Relaxed structures: In6GaTe4Se3

In In6GaTe4Se3, one Se atom in 9 (site 3 of 3) was replaced by P, S or Cl. All runs used one cell of 42 atoms, in which the atoms and the lattice relaxed.

In6GaTe4Se3 (Cm), relaxed in PBEsol:
{"group": "Cm", "cell": {"a": 7.341, "b": 4.223, "c": 24.114, "beta": 95.15}, "sites": [["Ga", "2a", 0.4273, 0, 0.2833], ["In", "2a", 0.0025, 0, 0.0036], ["In", "2a", 0.073, 0.5, 0.7159], ["In", "2a", 0.1344, 0, 0.4086], ["In", "2a", 0.2198, 0.5, 0.1572], ["In", "2a", 0.2902, 0, 0.8693], ["In", "2a", 0.353, 0.5, 0.5624], ["Se", "2a", 0.0724, 0, 0.2189], ["Se", "2a", 0.1471, 0.5, 0.9374], ["Se", "2a", 0.2815, 0.5, 0.347], ["Te", "2a", 0.2127, 0, 0.6379], ["Te", "2a", 0.361, 0, 0.0797], ["Te", "2a", 0.4306, 0.5, 0.79], ["Te", "2a", 0.4945, 0, 0.4888]]}

In6GaTe4Se3 (Cm), relaxed in HSE06:
{"group": "Cm", "cell": {"a": 7.345, "b": 4.25, "c": 24.987, "beta": 95.06}, "sites": [["Ga", "2a", 0.0712, 0.5, 0.7154], ["In", "2a", 0.1461, 0, 0.4378], ["In", "2a", 0.209, 0.5, 0.1319], ["In", "2a", 0.2835, 0, 0.8444], ["In", "2a", 0.3665, 0.5, 0.5884], ["In", "2a", 0.425, 0, 0.2866], ["In", "2a", 0.4959, 0.5, 0.9944], ["Se", "2a", 0.2195, 0, 0.6464], ["Se", "2a", 0.3478, 0, 0.0531], ["Se", "2a", 0.4328, 0.5, 0.7866], ["Te", "2a", 0.0061, 0.5, 0.5093], ["Te", "2a", 0.07, 0, 0.2197], ["Te", "2a", 0.1394, 0.5, 0.9192], ["Te", "2a", 0.2874, 0.5, 0.3668]]}

P substituting for Se (site 3 of 3) in In6GaTe4Se3 (Cm), 1 in 9, relaxed in PBEsol:
42
Lattice="6.3257 3.6521 -0.0271 -0.0082 -7.2901 0.0136 -2.0316 -1.173 -23.9645" pbc="T T T"
In 2.177 -1.173 -23.859
In 0.064 -4.819 -23.845
In 4.287 2.475 -23.817
Te 0.106 -2.414 -22.022
Te 4.28 -2.339 -22.035
Te 2.138 1.234 -22.034
In 2.239 -3.646 -20.122
In -0.008 -0.004 -20.116
In 4.28 0.124 -20.135
Se 0.063 -4.819 -18.698
Se 2.176 -1.174 -18.711
P 4.28 2.471 -18.748
Ga 4.269 -2.598 -17.295
Ga -0.123 -2.294 -17.281
Ga 2.35 1.357 -17.298
Se 2.178 -3.616 -15.702
Se 0.039 0.022 -15.701
Se 4.275 0.056 -15.716
In 0.051 -4.828 -14.219
In 2.162 -1.18 -14.232
In 4.272 2.467 -14.226
Te 0.043 -2.403 -12.302
Te 4.258 -2.399 -12.316
Te 2.16 1.247 -12.316
In 2.141 -3.622 -10.514
In 0.035 0.02 -10.515
In 4.251 0.028 -10.527
Te 0.019 -4.846 -8.684
Te 2.131 -1.199 -8.697
Te 4.244 2.45 -8.709
In 0.013 -2.423 -6.809
In 4.226 -2.416 -6.823
In 2.121 1.225 -6.821
Te 2.111 -3.636 -5.008
Te 0.007 0.004 -5.005
Te 4.224 0.009 -5.022
In 0.001 -4.853 -3.107
In 2.115 -1.211 -3.12
In 4.218 2.436 -3.133
Se 4.211 -2.429 -1.457
Se 2.096 1.21 -1.452
Se -0.006 -2.428 -1.444

P substituting for Se (site 3 of 3) in In6GaTe4Se3 (Cm), 1 in 9, relaxed in HSE06:
42
Lattice="6.3647 3.6747 -0.0132 -0.0105 -7.3312 0.0066 -2.0863 -1.2045 -24.7105" pbc="T T T"
In 0.032 -4.866 -24.533
In 2.156 -1.196 -24.54
In 4.282 2.472 -24.501
Te 0.072 -2.439 -22.689
Te 4.278 -2.375 -22.695
Te 2.121 1.224 -22.692
In 2.22 -3.69 -20.739
In -0.054 -0.031 -20.728
In 4.269 0.111 -20.746
Se 0.026 -4.866 -19.416
Se 2.153 -1.201 -19.423
P 4.269 2.465 -19.415
Ga 4.247 -2.661 -17.789
Ga -0.192 -2.323 -17.783
Ga 2.328 1.344 -17.78
Se 2.192 -3.669 -16.055
Se -0.016 -0.009 -16.052
Se 4.272 0.076 -16.061
In 0.024 -4.87 -14.627
In 2.149 -1.201 -14.633
In 4.274 2.467 -14.595
Te 0.018 -2.427 -12.635
Te 4.261 -2.427 -12.642
Te 2.157 1.245 -12.643
In 2.135 -3.656 -10.851
In 0.013 0.008 -10.853
In 4.256 0.02 -10.858
Te 0.003 -4.882 -9.076
Te 2.128 -1.214 -9.083
Te 4.255 2.457 -9.088
In -0.011 -2.447 -7.08
In 4.229 -2.443 -7.086
In 2.118 1.223 -7.088
Te 2.109 -3.664 -5.391
Te 0.001 0.001 -5.396
Te 4.236 0.002 -5.397
In 0.004 -4.878 -3.231
In 2.131 -1.214 -3.237
In 4.248 2.453 -3.247
Se -0.003 -2.446 -1.262
Se 4.234 -2.436 -1.268
Se 2.129 1.229 -1.271

S substituting for Se (site 3 of 3) in In6GaTe4Se3 (Cm), 1 in 9, relaxed in PBEsol:
42
Lattice="6.3497 3.666 -0.0391 -0.0116 -7.3119 0.0195 -2.0054 -1.1578 -23.9446" pbc="T T T"
In 2.218 -1.155 -23.854
In 4.336 2.504 -23.857
In 0.097 -4.814 -23.834
Te 0.091 -2.38 -22.021
Te 4.322 -2.377 -22.041
Te 2.212 1.277 -22.04
In 2.231 -3.621 -20.152
In 4.318 0.097 -20.172
In 0.052 0.03 -20.147
S 4.31 2.489 -18.769
Se 0.081 -4.821 -18.679
Se 2.204 -1.165 -18.699
Ga 4.307 -2.479 -17.238
Ga -0.005 -2.343 -17.218
Ga 2.293 1.324 -17.245
Se 2.213 -3.626 -15.666
Se 0.038 0.022 -15.665
Se 4.305 0.084 -15.686
In 0.067 -4.833 -14.196
In 2.186 -1.172 -14.216
In 4.307 2.486 -14.191
Te 0.062 -2.398 -12.255
Te 4.292 -2.394 -12.274
Te 2.183 1.261 -12.277
In 2.17 -3.623 -10.495
In 0.051 0.03 -10.496
In 4.285 0.044 -10.515
Te 0.034 -4.852 -8.663
Te 2.153 -1.191 -8.682
Te 4.276 2.468 -8.697
In 0.025 -2.422 -6.798
In 4.253 -2.413 -6.817
In 2.145 1.238 -6.817
Te 2.131 -3.64 -5.018
Te 0.021 0.012 -5.022
Te 4.252 0.02 -5.037
In 0.007 -4.868 -3.104
In 2.125 -1.206 -3.124
In 4.247 2.452 -3.145
Se -0.005 -2.425 -1.487
Se 4.235 -2.438 -1.507
Se 2.113 1.22 -1.504

S substituting for Se (site 3 of 3) in In6GaTe4Se3 (Cm), 1 in 9, relaxed in HSE06:
42
Lattice="6.3461 3.6639 -0.0342 0.009 -7.3434 0.0171 -2.0224 -1.1677 -24.8851" pbc="T T T"
In 0.082 -4.852 -24.726
In 2.195 -1.182 -24.743
In 4.309 2.488 -24.733
Te 0.089 -2.4 -22.856
Te 4.322 -2.403 -22.873
Te 2.196 1.268 -22.874
In 2.273 -3.655 -20.989
In 0.035 0.02 -20.992
In 4.326 0.117 -21.006
S 4.333 2.501 -19.682
Se 0.105 -4.842 -19.566
Se 2.215 -1.167 -19.583
Ga 4.305 -2.44 -17.855
Ga 0.049 -2.395 -17.838
Ga 2.183 1.261 -17.845
Se 2.202 -3.626 -16.113
Se 0.086 0.05 -16.112
Se 4.316 0.041 -16.131
In 0.081 -4.849 -14.655
In 2.196 -1.185 -14.672
In 4.304 2.485 -14.68
Te 0.068 -2.41 -12.68
Te 4.302 -2.415 -12.697
Te 2.178 1.258 -12.699
In 2.165 -3.651 -10.909
In 0.042 0.024 -10.91
In 4.276 0.021 -10.926
Te 4.255 2.457 -9.157
Te 0.029 -4.883 -9.124
Te 2.141 -1.212 -9.141
In 4.242 -2.449 -7.153
In 2.121 1.225 -7.152
In 0.009 -2.445 -7.136
Te 2.124 -3.673 -5.478
Te 0.001 0.001 -5.475
Te 4.237 -0.003 -5.495
In 0.008 -4.896 -3.262
In 2.119 -1.224 -3.279
In 4.234 2.445 -3.296
Se 4.23 -2.47 -1.311
Se -0.015 -2.446 -1.294
Se 2.092 1.208 -1.312

Cl substituting for Se (site 3 of 3) in In6GaTe4Se3 (Cm), 1 in 9, relaxed in PBEsol:
42
Lattice="6.372 3.6789 -0.0384 0.0115 -7.3777 0.0192 -2.0152 -1.1635 -23.9267" pbc="T T T"
In 2.235 -1.17 -23.864
In 4.355 2.515 -23.947
In 0.116 -4.857 -23.845
Te 0.069 -2.382 -22.087
Te 4.355 -2.448 -22.107
Te 2.261 1.305 -22.101
In 4.345 -0.043 -20.26
In 0.175 0.101 -20.253
In 2.147 -3.593 -20.241
Cl 4.33 2.5 -18.791
Se 0.098 -4.873 -18.658
Se 2.213 -1.178 -18.677
Ga 0.207 -2.479 -17.103
Ga 4.34 -2.28 -17.122
Ga 2.067 1.193 -17.109
Se 2.215 -3.667 -15.601
Se 0.053 0.03 -15.6
Se 4.315 0.053 -15.62
In 0.067 -4.879 -14.121
In 2.192 -1.201 -14.14
In 4.312 2.489 -14.126
Te 0.065 -2.43 -12.17
Te 4.312 -2.427 -12.189
Te 2.178 1.257 -12.194
In 2.184 -3.666 -10.454
In 0.046 0.027 -10.458
In 4.301 0.026 -10.474
Te 0.044 -4.899 -8.613
Te 2.163 -1.211 -8.632
Te 4.282 2.472 -8.65
In 4.285 -2.451 -6.807
In 0.031 -2.441 -6.788
In 2.154 1.244 -6.808
Te 4.275 0.007 -5.061
Te 2.155 -3.679 -5.042
Te 0.025 0.014 -5.041
In 4.267 2.463 -3.163
In 0.025 -4.911 -3.126
In 2.143 -1.222 -3.145
Se 0.012 -2.459 -1.562
Se 4.26 -2.459 -1.581
Se 2.146 1.239 -1.578

Cl substituting for Se (site 3 of 3) in In6GaTe4Se3 (Cm), 1 in 9, relaxed in HSE06:
42
Lattice="6.3824 3.6849 0.0002 0.0369 -7.4336 -0.0001 -2.1316 -1.2307 -24.8754" pbc="T T T"
In 0.012 -4.973 -24.783
In 2.118 -1.252 -24.783
Te 4.287 -2.58 -22.802
Te -0.054 -2.431 -22.802
Te 2.189 1.264 -22.789
In 2.029 -3.644 -21.142
In 4.278 -0.17 -21.142
In 0.096 0.055 -21.094
Se 0.051 -4.94 -19.568
Se 2.167 -1.234 -19.568
Cl 4.392 2.536 -19.646
Ga 0.147 -2.555 -17.731
Ga 4.28 -2.344 -17.731
Ga 2.013 1.162 -17.746
Se 0.082 0.047 -16.053
Se 2.119 -3.679 -16.05
Se 4.293 -0.074 -16.05
In 0.041 -4.951 -14.587
In 2.152 -1.237 -14.587
In 4.268 2.464 -14.596
Te 0.021 -2.493 -12.545
Te 4.27 -2.484 -12.545
Te 2.104 1.215 -12.547
In 2.135 -3.738 -10.864
In -0.021 -0.012 -10.87
In 4.249 -0.031 -10.864
Te -0.01 -4.982 -9.067
Te 2.1 -1.266 -9.067
Te 4.223 2.438 -9.069
In 0.004 -2.479 -7.12
In 4.274 -2.505 -7.119
In 2.116 1.222 -7.121
Te 2.141 -3.736 -5.531
Te -0.011 -0.006 -5.511
Te 4.254 -0.027 -5.531
In 0.01 -4.955 -3.252
In 2.133 -1.262 -3.252
In 4.238 2.447 -3.247
Se -0.005 -2.465 -1.479
Se 4.281 -2.521 -1.479
Se 2.084 1.203 -1.49
In 6.355 3.669 0.003
